Relaxed structures: Sr3SnO

Superlattices of Sr3SnO and Pb3SnO were built with (111) interfaces. Each has n planes of Sr and then n of Pb, and n was varied. Each stands free: its atoms and lattice relaxed, so the two kinds of layer share one in-plane lattice. The two pure crystals are given unstrained, in the same structure.

Sr3SnO (Pm-3m), relaxed in HISS:
{"group": "Pm-3m", "cell": {"a": 5.133}, "sites": [["O", "1b", 0.5, 0.5, 0.5], ["Sn", "1a", 0, 0, 0], ["Sr", "3c", 0, 0.5, 0.5]]}

Sr3Pb3Sn2O2 (R-3m), 1 + 1 superlattice, unstable to distortion according to a learned potential, relaxed in PBEsol:
{"group": "R-3m", "cell": {"a": 7.161, "c": 17.35}, "sites": [["O", "6c", 0, 0, 0.2395], ["Pb", "9e", 0, 0.5, 0], ["Sn", "3a", 0, 0, 0], ["Sn", "3b", 0, 0, 0.5], ["Sr", "9d", 0, 0.5, 0.5]]}

Sr3Pb3Sn2O2 (R-3m), 1 + 1 superlattice, unstable to distortion according to a learned potential, relaxed in HISS:
{"group": "R-3m", "cell": {"a": 7.19, "c": 17.548}, "sites": [["O", "6c", 0, 0, 0.24], ["Pb", "9e", 0, 0.5, 0], ["Sn", "3a", 0, 0, 0], ["Sn", "3b", 0, 0, 0.5], ["Sr", "9d", 0, 0.5, 0.5]]}

Sr3Pb3Sn2O2 (R-3m), 2 + 2 superlattice, unstable to distortion according to a learned potential, relaxed in r2SCAN:
{"group": "R-3m", "cell": {"a": 7.272, "c": 34.769}, "sites": [["O", "3a", 0, 0, 0], ["O", "3b", 0, 0, 0.5], ["O", "6c", 0, 0, 0.2574], ["Pb", "18h", 0.002, 0.501, 0.126], ["Sn", "6c", 0, 0, 0.1287], ["Sn", "6c", 0, 0, 0.3761], ["Sr", "18h", 0.0019, 0.5009, 0.6228]]}

Sr3Pb3Sn2O2 (R-3m), 2 + 2 superlattice, unstable to distortion according to a learned potential, relaxed in PBEsol:
{"group": "R-3m", "cell": {"a": 7.204, "c": 34.364}, "sites": [["O", "3a", 0, 0, 0], ["O", "3b", 0, 0, 0.5], ["O", "6c", 0, 0, 0.2422], ["Pb", "18h", 0.0005, 0.5003, 0.6261], ["Sn", "6c", 0, 0, 0.1237], ["Sn", "6c", 0, 0, 0.3709], ["Sr", "18h", 0.0028, 0.5014, 0.1227]]}

Sr3Pb3Sn2O2 (R-3m), 2 + 2 superlattice, unstable to distortion according to a learned potential, relaxed in HISS:
{"group": "R-3m", "cell": {"a": 7.237, "c": 34.753}, "sites": [["O", "3a", 0, 0, 0], ["O", "3b", 0, 0, 0.5], ["O", "6c", 0, 0, 0.2578], ["Pb", "18h", 0.0032, 0.5016, 0.1262], ["Sn", "6c", 0, 0, 0.1292], ["Sn", "6c", 0, 0, 0.377], ["Sr", "18h", 0.0016, 0.5008, 0.6229]]}

Pb3SnO (Pm-3m), unstable to distortion according to a learned potential, relaxed in r2SCAN:
{"group": "Pm-3m", "cell": {"a": 5.046}, "sites": [["O", "1b", 0.5, 0.5, 0.5], ["Pb", "3c", 0, 0.5, 0.5], ["Sn", "1a", 0, 0, 0]]}

Pb3SnO (Pm-3m), unstable to distortion according to a learned potential, relaxed in HISS:
{"group": "Pm-3m", "cell": {"a": 5.017}, "sites": [["O", "1b", 0.5, 0.5, 0.5], ["Pb", "3c", 0, 0.5, 0.5], ["Sn", "1a", 0, 0, 0]]}
